Relaxed structures: SnGeO4

Films of SnGeO4 with (010) faces were cut to different thicknesses. Each has the bulk's composition, and bare surfaces. Indices refer to the conventional cell of the ordered crystal (P21/c). The in-plane lattice was held at the bulk's, and all atoms relaxed.

SnGeO4 (P21/c), relaxed in PBE (VASP):
{"group": "P2_1/c", "cell": {"a": 4.966, "b": 4.97, "c": 4.991, "beta": 93.43}, "sites": [["Ge", "2a", 0, 0, 0], ["O", "4e", 0.1513, 0.6718, 0.1864], ["O", "4e", 0.3294, 0.1486, 0.134], ["Sn", "2d", 0.5, 0, 0.5]]}

The (010) surface of SnGeO4 (P21/c), 5.0 Å film, relaxed in PBE (VASP):
12
Lattice="4.9913 0 0 -0.2974 4.9567 0 0 0 17.193" pbc="T T F"
O 4.115 3.515 6.397
O 3.261 0.831 6.664
Ge 4.696 0.01 7.399
Sn 2.668 2.527 7.499
O 0.69 1.512 7.811
O 1.296 3.997 8.213
O 3.792 3.997 8.98
O 3.186 1.512 9.382
Sn 0.172 2.527 9.694
Ge 2.2 0.01 9.794
O 0.766 0.831 10.529
O 1.619 3.515 10.796

The (010) surface of SnGeO4 (P21/c), 7.5 Å film, relaxed in PBE (VASP):
18
Lattice="4.9913 0 0 -0.2974 4.9567 0 0 0 19.6781" pbc="T T F"
O 3.145 1.057 6.449
O 4.031 3.697 6.488
Ge 4.468 0.246 7.408
Sn 2.425 2.68 7.365
O 0.536 1.657 7.933
O 1.35 4.195 8.229
O 3.103 1.657 9.074
O 3.809 4.255 9.082
Ge 2.496 0 9.839
Sn -0.149 2.478 9.839
O 0.885 0.702 10.596
O 1.591 3.3 10.604
O 3.344 0.761 11.449
O 4.158 3.3 11.745
Sn 2.269 2.277 12.314
Ge 0.226 4.71 12.27
O 0.663 1.26 13.19
O 1.549 3.9 13.229

The (010) surface of SnGeO4 (P21/c), 9.9 Å film, relaxed in PBE (VASP):
24
Lattice="4.9913 0 0 -0.2974 4.9567 0 0 0 22.1633" pbc="T T F"
O 3.112 0.867 6.455
O 4.031 3.52 6.461
Ge 4.469 0.1 7.349
Sn 2.479 2.506 7.386
O 0.61 1.448 7.797
O 1.279 3.883 8.354
O 3.779 4.229 8.987
O 3.212 1.62 9.148
Sn 0.114 2.565 9.658
Ge 2.322 4.951 9.984
O 0.951 0.726 10.55
O 1.805 3.325 10.742
O 4.3 3.325 11.421
O 3.447 0.726 11.613
Ge -0.173 4.951 12.18
Sn 2.609 2.565 12.505
O 0.716 1.62 13.016
O 1.283 4.229 13.176
O 3.775 3.883 13.809
O 3.106 1.448 14.366
Ge 1.973 0.1 14.814
Sn -0.017 2.506 14.777
O 0.616 0.867 15.708
O 1.535 3.52 15.702
